Relaxed structures: YScGaN3

Biaxial strain was applied to YScGaN3 in the (0001) plane. Positive strain is tensile. The atoms and the rest of the lattice relaxed, so that the only stress is the imposed one.

YScGaN3 (P3m1), relaxed in PBE (VASP):
{"group": "P3m1", "cell": {"a": 3.268, "c": 7.778}, "sites": [["Ga", "1c", "2/3", "1/3", 0.6621], ["N", "1a", 0, 0, 0.506], ["N", "1b", "1/3", "2/3", 0.8104], ["N", "1c", "2/3", "1/3", 0.1784], ["Sc", "1b", "1/3", "2/3", 0.3488], ["Y", "1a", 0, 0, 0.9943]]}

YScGaN3 (P3m1), -1% biaxial strain in the (0001) plane, relaxed in PBE (VASP):
{"group": "P3m1", "cell": {"a": 3.235, "c": 7.815}, "sites": [["Ga", "1c", "2/3", "1/3", 0.6619], ["N", "1a", 0, 0, 0.5065], ["N", "1b", "1/3", "2/3", 0.8101], ["N", "1c", "2/3", "1/3", 0.1788], ["Sc", "1b", "1/3", "2/3", 0.3485], ["Y", "1a", 0, 0, 0.9942]]}

YScGaN3 (P3m1), -2% biaxial strain in the (0001) plane, relaxed in PBE (VASP):
{"group": "P3m1", "cell": {"a": 3.203, "c": 7.853}, "sites": [["Ga", "1c", "2/3", "1/3", 0.6617], ["N", "1a", 0, 0, 0.507], ["N", "1b", "1/3", "2/3", 0.8097], ["N", "1c", "2/3", "1/3", 0.1792], ["Sc", "1b", "1/3", "2/3", 0.3483], ["Y", "1a", 0, 0, 0.9941]]}

YScGaN3 (P3m1), -3% biaxial strain in the (0001) plane, relaxed in PBE (VASP):
{"group": "P3m1", "cell": {"a": 3.17, "c": 7.892}, "sites": [["Ga", "1c", "2/3", "1/3", 0.6615], ["N", "1a", 0, 0, 0.5075], ["N", "1b", "1/3", "2/3", 0.8094], ["N", "1c", "2/3", "1/3", 0.1795], ["Sc", "1b", "1/3", "2/3", 0.3481], ["Y", "1a", 0, 0, 0.9941]]}

YScGaN3 (P3m1), -3% biaxial strain in the (0001) plane, other dimensions held, relaxed in PBE (VASP):
{"group": "P3m1", "cell": {"a": 3.17, "c": 7.778}, "sites": [["Ga", "1c", "2/3", "1/3", 0.6613], ["N", "1a", 0, 0, 0.5076], ["N", "1b", "1/3", "2/3", 0.8091], ["N", "1c", "2/3", "1/3", 0.1798], ["Sc", "1b", "1/3", "2/3", 0.3484], ["Y", "1a", 0, 0, 0.9938]]}
